Relaxed structures: Mg3Cd2HgS6

In Mg3Cd2HgS6, every S atom was replaced by Se or Te. Each began in the structure of Mg3Cd2HgS6, and the atoms and the lattice relaxed within its symmetry.

Mg3Cd2HgS6 (P3m1), relaxed in PBEsol (VASP):
{"group": "P3m1", "cell": {"a": 4.085, "c": 19.746}, "sites": [["Cd", "1a", 0, 0, 0.1649], ["Cd", "1c", "2/3", "1/3", 0.672], ["Hg", "1a", 0, 0, 0.4994], ["Mg", "1a", 0, 0, 0.8364], ["Mg", "1c", "2/3", "1/3", 0.3289], ["Mg", "1c", "2/3", "1/3", 0.9966], ["S", "1a", 0, 0, 0.2931], ["S", "1a", 0, 0, 0.6282], ["S", "1a", 0, 0, 0.9602], ["S", "1c", "2/3", "1/3", 0.1207], ["S", "1c", "2/3", "1/3", 0.4534], ["S", "1c", "2/3", "1/3", 0.8003]]}

Mg3Cd2HgS6 (P3m1), relaxed in r2SCAN+SOC (our DFT code):
{"group": "P3m1", "cell": {"a": 4.097, "c": 19.888}, "sites": [["Cd", "1a", 0, 0, 0.1651], ["Cd", "1c", "2/3", "1/3", 0.6719], ["Hg", "1a", 0, 0, 0.4994], ["Mg", "1a", 0, 0, 0.8368], ["Mg", "1c", "2/3", "1/3", 0.3294], ["Mg", "1c", "2/3", "1/3", 0.9967], ["S", "1a", 0, 0, 0.2933], ["S", "1a", 0, 0, 0.6277], ["S", "1a", 0, 0, 0.96], ["S", "1c", "2/3", "1/3", 0.1202], ["S", "1c", "2/3", "1/3", 0.4532], ["S", "1c", "2/3", "1/3", 0.8003]]}

Mg3Cd2HgS6 (P3m1), relaxed in LDA (CP2K):
{"group": "P3m1", "cell": {"a": 4.069, "c": 19.681}, "sites": [["Cd", "1a", 0, 0, 0.1652], ["Cd", "1c", "2/3", "1/3", 0.6712], ["Hg", "1a", 0, 0, 0.4992], ["Mg", "1a", 0, 0, 0.8359], ["Mg", "1c", "2/3", "1/3", 0.33], ["Mg", "1c", "2/3", "1/3", 0.9965], ["S", "1a", 0, 0, 0.2931], ["S", "1a", 0, 0, 0.6276], ["S", "1a", 0, 0, 0.9597], ["S", "1c", "2/3", "1/3", 0.1214], ["S", "1c", "2/3", "1/3", 0.4551], ["S", "1c", "2/3", "1/3", 0.7992]]}

Mg3Cd2HgSe6 (P3m1), relaxed in PBEsol (VASP):
{"group": "P3m1", "cell": {"a": 4.274, "c": 20.736}, "sites": [["Cd", "1a", 0, 0, 0.1656], ["Cd", "1c", "2/3", "1/3", 0.6712], ["Hg", "1a", 0, 0, 0.4996], ["Mg", "1a", 0, 0, 0.8358], ["Mg", "1c", "2/3", "1/3", 0.3294], ["Mg", "1c", "2/3", "1/3", 0.9972], ["Se", "1a", 0, 0, 0.2929], ["Se", "1a", 0, 0, 0.6278], ["Se", "1a", 0, 0, 0.9599], ["Se", "1c", "2/3", "1/3", 0.1216], ["Se", "1c", "2/3", "1/3", 0.4542], ["Se", "1c", "2/3", "1/3", 0.7988]]}

Mg3Cd2HgSe6 (P3m1), relaxed in r2SCAN+SOC (our DFT code):
{"group": "P3m1", "cell": {"a": 4.285, "c": 20.861}, "sites": [["Cd", "1a", 0, 0, 0.1657], ["Cd", "1c", "2/3", "1/3", 0.6712], ["Hg", "1a", 0, 0, 0.4997], ["Mg", "1a", 0, 0, 0.8361], ["Mg", "1c", "2/3", "1/3", 0.3298], ["Mg", "1c", "2/3", "1/3", 0.9972], ["Se", "1a", 0, 0, 0.2932], ["Se", "1a", 0, 0, 0.6273], ["Se", "1a", 0, 0, 0.9598], ["Se", "1c", "2/3", "1/3", 0.121], ["Se", "1c", "2/3", "1/3", 0.454], ["Se", "1c", "2/3", "1/3", 0.7989]]}

Mg3Cd2HgSe6 (P3m1), relaxed in LDA (CP2K):
{"group": "P3m1", "cell": {"a": 4.245, "c": 20.664}, "sites": [["Cd", "1a", 0, 0, 0.1659], ["Cd", "1c", "2/3", "1/3", 0.67], ["Hg", "1a", 0, 0, 0.4995], ["Mg", "1a", 0, 0, 0.8352], ["Mg", "1c", "2/3", "1/3", 0.331], ["Mg", "1c", "2/3", "1/3", 0.9981], ["Se", "1a", 0, 0, 0.2929], ["Se", "1a", 0, 0, 0.6268], ["Se", "1a", 0, 0, 0.9594], ["Se", "1c", "2/3", "1/3", 0.1226], ["Se", "1c", "2/3", "1/3", 0.4555], ["Se", "1c", "2/3", "1/3", 0.7971]]}

Mg3Cd2HgTe6 (P3m1), relaxed in PBEsol (VASP):
{"group": "P3m1", "cell": {"a": 4.58, "c": 22.397}, "sites": [["Cd", "1a", 0, 0, 0.1669], ["Cd", "1c", "2/3", "1/3", 0.6686], ["Hg", "1a", 0, 0, 0.5003], ["Mg", "1a", 0, 0, 0.8342], ["Mg", "1c", "2/3", "1/3", 0.3318], ["Mg", "1c", "2/3", "1/3", 0.999], ["Te", "1a", 0, 0, 0.2926], ["Te", "1a", 0, 0, 0.6263], ["Te", "1a", 0, 0, 0.959], ["Te", "1c", "2/3", "1/3", 0.1239], ["Te", "1c", "2/3", "1/3", 0.457], ["Te", "1c", "2/3", "1/3", 0.7945]]}

Mg3Cd2HgTe6 (P3m1), relaxed in r2SCAN+SOC (our DFT code):
{"group": "P3m1", "cell": {"a": 4.606, "c": 22.558}, "sites": [["Cd", "1a", 0, 0, 0.167], ["Cd", "1c", "2/3", "1/3", 0.6687], ["Hg", "1a", 0, 0, 0.5001], ["Mg", "1a", 0, 0, 0.8345], ["Mg", "1c", "2/3", "1/3", 0.332], ["Mg", "1c", "2/3", "1/3", 0.9988], ["Te", "1a", 0, 0, 0.293], ["Te", "1a", 0, 0, 0.6258], ["Te", "1a", 0, 0, 0.959], ["Te", "1c", "2/3", "1/3", 0.1233], ["Te", "1c", "2/3", "1/3", 0.4568], ["Te", "1c", "2/3", "1/3", 0.795]]}

Mg3Cd2HgTe6 (P3m1), relaxed in LDA (CP2K):
{"group": "P3m1", "cell": {"a": 4.553, "c": 22.33}, "sites": [["Cd", "1a", 0, 0, 0.1666], ["Cd", "1c", "2/3", "1/3", 0.6682], ["Hg", "1a", 0, 0, 0.5006], ["Mg", "1a", 0, 0, 0.8345], ["Mg", "1c", "2/3", "1/3", 0.3327], ["Mg", "1c", "2/3", "1/3", 0.9988], ["Te", "1a", 0, 0, 0.2922], ["Te", "1a", 0, 0, 0.6261], ["Te", "1a", 0, 0, 0.9588], ["Te", "1c", "2/3", "1/3", 0.1239], ["Te", "1c", "2/3", "1/3", 0.4576], ["Te", "1c", "2/3", "1/3", 0.7939]]}

Mg3Cd2HgSe6 (P3m1), held on the lattice of Mg3Cd2HgS6, relaxed in r2SCAN (our DFT code):
{"group": "P3m1", "cell": {"a": 4.1, "c": 19.906}, "sites": [["Cd", "1a", 0, 0, 0.1656], ["Cd", "1c", "2/3", "1/3", 0.6736], ["Hg", "1a", 0, 0, 0.5001], ["Mg", "1a", 0, 0, 0.8368], ["Mg", "1c", "2/3", "1/3", 0.3275], ["Mg", "1c", "2/3", "1/3", 0.9957], ["Se", "1a", 0, 0, 0.2935], ["Se", "1a", 0, 0, 0.6283], ["Se", "1a", 0, 0, 0.9605], ["Se", "1c", "2/3", "1/3", 0.1193], ["Se", "1c", "2/3", "1/3", 0.4515], ["Se", "1c", "2/3", "1/3", 0.8017]]}

Mg3Cd2HgSe6 (P3m1), held on the lattice of Mg3Cd2HgS6, relaxed in PBEsol (VASP):
{"group": "P3m1", "cell": {"a": 4.085, "c": 19.747}, "sites": [["Cd", "1a", 0, 0, 0.1655], ["Cd", "1c", "2/3", "1/3", 0.6735], ["Hg", "1a", 0, 0, 0.4999], ["Mg", "1a", 0, 0, 0.8364], ["Mg", "1c", "2/3", "1/3", 0.3271], ["Mg", "1c", "2/3", "1/3", 0.9953], ["Se", "1a", 0, 0, 0.2936], ["Se", "1a", 0, 0, 0.6285], ["Se", "1a", 0, 0, 0.9608], ["Se", "1c", "2/3", "1/3", 0.1198], ["Se", "1c", "2/3", "1/3", 0.4518], ["Se", "1c", "2/3", "1/3", 0.8018]]}

Mg3Cd2HgSe6 (P3m1), held on the lattice of Mg3Cd2HgS6, relaxed in r2SCAN+SOC (our DFT code):
{"group": "P3m1", "cell": {"a": 4.097, "c": 19.888}, "sites": [["Cd", "1a", 0, 0, 0.1658], ["Cd", "1c", "2/3", "1/3", 0.6733], ["Hg", "1a", 0, 0, 0.4999], ["Mg", "1a", 0, 0, 0.8366], ["Mg", "1c", "2/3", "1/3", 0.3279], ["Mg", "1c", "2/3", "1/3", 0.9957], ["Se", "1a", 0, 0, 0.2937], ["Se", "1a", 0, 0, 0.6279], ["Se", "1a", 0, 0, 0.9604], ["Se", "1c", "2/3", "1/3", 0.1195], ["Se", "1c", "2/3", "1/3", 0.452], ["Se", "1c", "2/3", "1/3", 0.8014]]}

Mg3Cd2HgSe6 (P3m1), held on the lattice of Mg3Cd2HgS6, relaxed in LDA (CP2K):
{"group": "P3m1", "cell": {"a": 4.069, "c": 19.679}, "sites": [["Cd", "1a", 0, 0, 0.1653], ["Cd", "1c", "2/3", "1/3", 0.6724], ["Hg", "1a", 0, 0, 0.4996], ["Mg", "1a", 0, 0, 0.8361], ["Mg", "1c", "2/3", "1/3", 0.3283], ["Mg", "1c", "2/3", "1/3", 0.9961], ["Se", "1a", 0, 0, 0.2934], ["Se", "1a", 0, 0, 0.628], ["Se", "1a", 0, 0, 0.9605], ["Se", "1c", "2/3", "1/3", 0.1207], ["Se", "1c", "2/3", "1/3", 0.453], ["Se", "1c", "2/3", "1/3", 0.8006]]}
